Triclinic In5AlAs2P4 from first principles

This crystal was built from In5AlAs6 (R3; itself made from InAs by substitution) by replacing 66.7% of the As by P in an ordered pattern.

We optimised the atoms and lattice with plane-wave HSE06 in VASP. For comparison we relaxed it with r2SCAN (VASP).

Computing times, on virtual CPUs of a shared Intel Xeon server
Method | k-points | One run
HSE06 (VASP) | 2×2×2 | 7.7 min on 8 CPUs
r2SCAN (VASP) | 4×4×4 | 2.9 min on 6 CPUs
MGGAC (VASP) | 4×4×4 | 8.8 min on 2 CPUs
r2SCANh (VASP) | 2×2×2 | 3.4 min on 12 CPUs
One run is the wall time to compute the 12-atom cell from scratch, at fixed geometry with those k-points, plus any analysis of its bands, orbitals and charges, which differs between methods. Semilocal runs correct the energies, forces and stresses of HSE06 (VASP) for a coarse k-mesh, and a single run's time leaves them out.

The formation energy's elemental references include orthorhombic P. The HSE06 k-mesh is coarse, which can put its gap about 0.05 eV off.

data_In5AlAs2P4
_symmetry_space_group_name_H-M 'P1'
_symmetry_Int_Tables_number 1
_cell_length_a 7.195
_cell_length_b 7.195
_cell_length_c 7.994
_cell_angle_alpha 116.72
_cell_angle_beta 90.04
_cell_angle_gamma 119.89
loop_
_atom_site_label
_atom_site_fract_x
_atom_site_fract_y
_atom_site_fract_z
Al1 0.3272 0.6609 0.0052
As1 0.6904 0.062 0.1189
P1 0.8757 0.749 0.6199
P2 0.3726 0.4306 0.1233
P3 0.5414 0.0863 0.6285
P4 0.0552 0.7455 0.1172
As2 0.2146 0.4262 0.6423
In1 0.8292 0.3331 0.5031
In2 0.0064 0.9985 0.9945
In3 0.5034 0.6732 0.5003
In4 0.6655 0.3405 0.001
In5 0.1675 0.9923 0.4927

Property | HSE06 | r2SCAN
Band gap (eV) | 1.51 | 1.15
Formation energy (eV/atom) | −0.387 | −0.420
Volume per atom (Å³) | 25.56 | 25.61

In HSE06 the gap is direct; the valence edge is mainly P p and As p; the conduction edge is mainly In s and P s. PBEsol in the program GPAW disagrees on the band gap, giving 0.67 eV. MGGAC in the program VASP disagrees on the band gap, giving 1.97 eV. The tight-binding model GFN1-xTB has no result, as it failed a test of convergence.

At 0 K, the machine-learned potential PET-OMAD-S finds no imaginary vibration at the zone centre.